Relaxed structures: TeF4

Shear strain was applied to TeF4 between [001] and [010]. The strain is the decrease of the right angle between them, in hundredths of a radian. Only the atoms relaxed in the strained cells.

TeF4 (P212121), relaxed in PBE+D3(BJ) (VASP):
{"group": "P2_12_12_1", "cell": {"a": 5.486, "b": 5.954, "c": 9.827}, "sites": [["F", "4a", 0.075, 0.2869, 0.7494], ["F", "4a", 0.0851, 0.8443, 0.034], ["F", "4a", 0.1315, 0.0522, 0.2642], ["F", "4a", 0.2156, 0.2834, 0.046], ["Te", "4a", 0.15, 0.9921, 0.6189]]}

TeF4 (P212121), +1.5% shear strain between [001] and [010], relaxed in PBE+D3(BJ) (VASP):
{"group": "P2_1", "cell": {"a": 5.957, "b": 5.464, "c": 9.862, "beta": 90.86}, "sites": [["F", "2a", 0.0346, 0.0707, 0.2515], ["F", "2a", 0.035, 0.2155, 0.9559], ["F", "2a", 0.0923, 0.9189, 0.535], ["F", "2a", 0.1994, 0.6267, 0.2617], ["F", "2a", 0.3031, 0.8685, 0.7647], ["F", "2a", 0.4047, 0.589, 0.0324], ["F", "2a", 0.4631, 0.4229, 0.7494], ["F", "2a", 0.4689, 0.2863, 0.4525], ["Te", "2a", 0.2407, 0.8506, 0.1191], ["Te", "2a", 0.2568, 0.6509, 0.6189]]}

TeF4 (P212121), +3% shear strain between [001] and [010], relaxed in PBE+D3(BJ) (VASP):
{"group": "P2_1", "cell": {"a": 5.958, "b": 5.464, "c": 9.863, "beta": 91.72}, "sites": [["F", "2a", 0.0338, 0.0688, 0.2523], ["F", "2a", 0.0372, 0.2168, 0.9573], ["F", "2a", 0.0915, 0.9232, 0.5365], ["F", "2a", 0.2, 0.6252, 0.2609], ["F", "2a", 0.3052, 0.866, 0.7662], ["F", "2a", 0.4023, 0.5919, 0.0318], ["F", "2a", 0.4614, 0.4192, 0.7484], ["F", "2a", 0.4706, 0.2862, 0.4508], ["Te", "2a", 0.2394, 0.8512, 0.1195], ["Te", "2a", 0.2555, 0.6516, 0.6189]]}

TeF4 (P212121), +4.5% shear strain between [001] and [010], relaxed in PBE+D3(BJ) (VASP):
{"group": "P2_1", "cell": {"a": 5.958, "b": 5.464, "c": 9.865, "beta": 92.58}, "sites": [["F", "2a", 0.0332, 0.0669, 0.2533], ["F", "2a", 0.0394, 0.2187, 0.9588], ["F", "2a", 0.0912, 0.9281, 0.5385], ["F", "2a", 0.2002, 0.6235, 0.26], ["F", "2a", 0.3077, 0.8629, 0.7681], ["F", "2a", 0.4, 0.595, 0.0313], ["F", "2a", 0.4595, 0.4148, 0.7472], ["F", "2a", 0.472, 0.2859, 0.4489], ["Te", "2a", 0.2383, 0.8519, 0.12], ["Te", "2a", 0.2543, 0.6524, 0.6191]]}
